Trigonal AgScPCl from first principles

AgScPCl was modelled from AuAlPBr (R3m; itself made from MgS by substitution) by replacing Br by Cl, then replacing Au by Ag, then replacing Al by Sc.

Structure relaxed by PBE in the program VASP. Also run on that structure: r2SCAN (VASP). Relaxed separately: the machine-learned potential PET-OMAD-S.

Computing times, on virtual CPUs of a shared server
Method | k-points | One run
PBE (VASP) | 11×11×11 | 2.8 min on 1 CPU
r2SCAN (VASP) | 11×11×11 | 4.8 min on 2 CPUs
PET-OMAD-S | n/a | under 1 s on 1 CPU
One run is the wall time to compute the 4-atom cell from scratch, at fixed geometry with those k-points, plus any analysis of its bands, orbitals and charges, which differs between methods.

A machine-learned potential finds that this structure, once disturbed, distorts and gains at least 24 meV per atom. The formation energy's elemental references include orthorhombic P. In PBE, the conduction edge lies off the points of symmetry and was only roughly located, which at times puts the electron mass 10% or more off.

The crystal is trigonal (R3m). Its primitive cell in POSCAR format:
AgScPCl
1.0
-3.971 0 0
1.9855 -3.439 0
1.9855 1.1463 6.8774
Sc P Cl Ag
1 1 1 1
Direct
0.9614 0.9807 0.9421
0.5059 0.253 0.7589
0.4467 0.7233 0.17
0.086 0.543 0.629

Property | Method and value
Band gap (eV) | PBE gives 1.47, r2SCAN gives 1.71
Formation energy (eV/atom) | PBE gives −1.014, PET-OMAD-S gives −1.021
Volume per atom (Å³) | PBE gives 23.48, PET-OMAD-S gives 21.41
Harmonic-mean electron mass (m_e) | PBE gives 1.143, r2SCAN gives 1.291

In PBE the gap is indirect; the valence edge is mainly Sc d, P p and Ag d; the conduction edge is mainly Sc d.

At 0 K, PET-OMAD-S finds almost no stiffness against one strain.